Crystal record: Cd3Be4S6Se (R3m)

Cd3Be4S6Se was modelled from Cd3Zn4S6Se (R3m; itself made from ZnS by substitution) by replacing Zn by Be.

Method
Structure relaxed by r2SCAN in our DFT code. Also run on that structure: the hybrid HSE06 (our DFT code). Relaxed separately: PBEsol (our DFT code) and optPBE-vdW (VASP).

Computing times, on virtual CPUs of a shared Intel Xeon server
Method | k-points | One run
r2SCAN (our DFT code) | 8×8×8 | 3.6 min on 2 CPUs
PBEsol (our DFT code) | 8×8×8 | 2.4 min on 2 CPUs
optPBE-vdW (VASP) | 8×8×8 | not given
HSE06 (our DFT code) | 4×4×4 | 2.6 min on 2 CPUs
One run is the wall time to compute the 14-atom cell from scratch, at fixed geometry with those k-points, plus any analysis of its bands, orbitals and charges, which differs between methods.

The formation energy's elemental references include the S8 molecule. optPBE-vdW is a nonlocal van der Waals functional whose exchange was fitted to molecular dimers. optPBE-vdW typically makes a semiconductor's gap 1.0 eV too narrow.

Properties
Property | Method and value
Band gap (eV) | r2SCAN gives 2.33, HSE06 gives 2.87, PBEsol gives 1.81, optPBE-vdW gives 1.74
Formation energy (eV/atom) | r2SCAN gives −0.887, PBEsol gives −0.744
Volume per atom (Å³) | r2SCAN gives 19.20, PBEsol gives 18.73, optPBE-vdW gives 19.69
Mean static permittivity | r2SCAN gives 8.9, PBEsol gives 9.1
Bulk modulus (GPa) | PBEsol gives 72
Harmonic-mean electron mass (m_e) | r2SCAN gives 0.271, PBEsol gives 0.236

In r2SCAN the gap is direct; the valence edge is mainly S p; the conduction edge is mainly Cd s and S s.

Stability
At 0 K, r2SCAN finds no imaginary vibration at the zone centre.

Structure
The crystal is trigonal, R3m (No. 160, hexagonal axes), with a = 3.743 Å, c = 66.461 Å. Its sites are S 3a (0, 0, 0.0308), 3a (0, 0, 0.7532), 3a (0, 0, 0.4605), 3a (0, 0, 0.1829), 3a (0, 0, 0.6012), 3a (0, 0, 0.3236); Be 3a (0, 0, 0.9998), 3a (0, 0, 0.4295), 3a (0, 0, 0.8591), 3a (0, 0, 0.5702); Se 3a (0, 0, 0.8923); Cd 3a (0, 0, 0.7156), 3a (0, 0, 0.1453), 3a (0, 0, 0.2860). Cd has 4 S at 2.47 to 2.50 Å.